Relaxed structures: BaSrPBr

One point defect at a time was put into BaSrPBr: P vacancy; Sr vacancy. The perfect cell has 28 atoms. Its lattice was held, and the atoms relaxed.

A neutral P vacancy in BaSrPBr (R3m), 28-atom cell, spin-polarized, relaxed in r2SCAN (VASP):
{"group": "R3", "cell": {"a": 12.112, "c": 22.955}, "sites": [["Ba", "3a", 0, 0, 0.1422], ["Ba", "9b", 0.0486, 0.2432, 0.808], ["Ba", "9b", 0.1437, 0.7147, 0.1412], ["Br", "3a", 0, 0, 0.3741], ["Br", "9b", 0.0461, 0.2365, 0.0407], ["Br", "9b", 0.1439, 0.7139, 0.3748], ["P", "9b", 0.0498, 0.2411, 0.5501], ["P", "9b", 0.142, 0.7165, 0.8836], ["Sr", "3a", 0, 0, 0.6156], ["Sr", "9b", 0.0478, 0.2377, 0.2831], ["Sr", "9b", 0.1367, 0.7158, 0.618]]}

A neutral P vacancy in BaSrPBr (R3m), 28-atom cell, spin-polarized, relaxed in PBEsol (GPAW):
{"group": "R3", "cell": {"a": 11.963, "c": 22.656}, "sites": [["Ba", "3a", 0, 0, 0.1415], ["Ba", "9b", 0.0485, 0.2424, 0.8075], ["Ba", "9b", 0.1437, 0.7148, 0.1406], ["Br", "3a", 0, 0, 0.3739], ["Br", "9b", 0.0458, 0.2367, 0.0406], ["Br", "9b", 0.1436, 0.7138, 0.3747], ["P", "9b", 0.0498, 0.2412, 0.5502], ["P", "9b", 0.1421, 0.7167, 0.8836], ["Sr", "3a", 0, 0, 0.6165], ["Sr", "9b", 0.048, 0.2377, 0.2838], ["Sr", "9b", 0.1372, 0.7156, 0.6184]]}

A neutral Sr vacancy in BaSrPBr (R3m), 28-atom cell, spin-polarized, relaxed in r2SCAN (VASP):
{"group": "R3", "cell": {"a": 12.112, "c": 22.955}, "sites": [["Ba", "3a", 0, 0, 0.4281], ["Ba", "9b", 0.0518, 0.2355, 0.0911], ["Ba", "9b", 0.144, 0.7153, 0.4294], ["Br", "3a", 0, 0, 0.6609], ["Br", "9b", 0.046, 0.2375, 0.3267], ["Br", "9b", 0.1276, 0.7177, 0.6624], ["P", "3a", 0, 0, 0.1689], ["P", "9b", 0.0514, 0.2509, 0.8328], ["P", "9b", 0.1443, 0.7158, 0.1689], ["Sr", "9b", 0.0493, 0.2372, 0.5699], ["Sr", "9b", 0.1404, 0.7103, 0.9032]]}

A neutral Sr vacancy in BaSrPBr (R3m), 28-atom cell, spin-polarized, relaxed in PBEsol (GPAW):
{"group": "R3", "cell": {"a": 11.963, "c": 22.656}, "sites": [["Ba", "3a", 0, 0, 0.4275], ["Ba", "9b", 0.052, 0.2357, 0.0897], ["Ba", "9b", 0.1445, 0.715, 0.4296], ["Br", "3a", 0, 0, 0.6611], ["Br", "9b", 0.0466, 0.2373, 0.3265], ["Br", "9b", 0.1267, 0.7178, 0.662], ["P", "3a", 0, 0, 0.1686], ["P", "9b", 0.0517, 0.2529, 0.8332], ["P", "9b", 0.1448, 0.7163, 0.169], ["Sr", "9b", 0.0492, 0.2373, 0.5708], ["Sr", "9b", 0.1408, 0.7106, 0.9039]]}
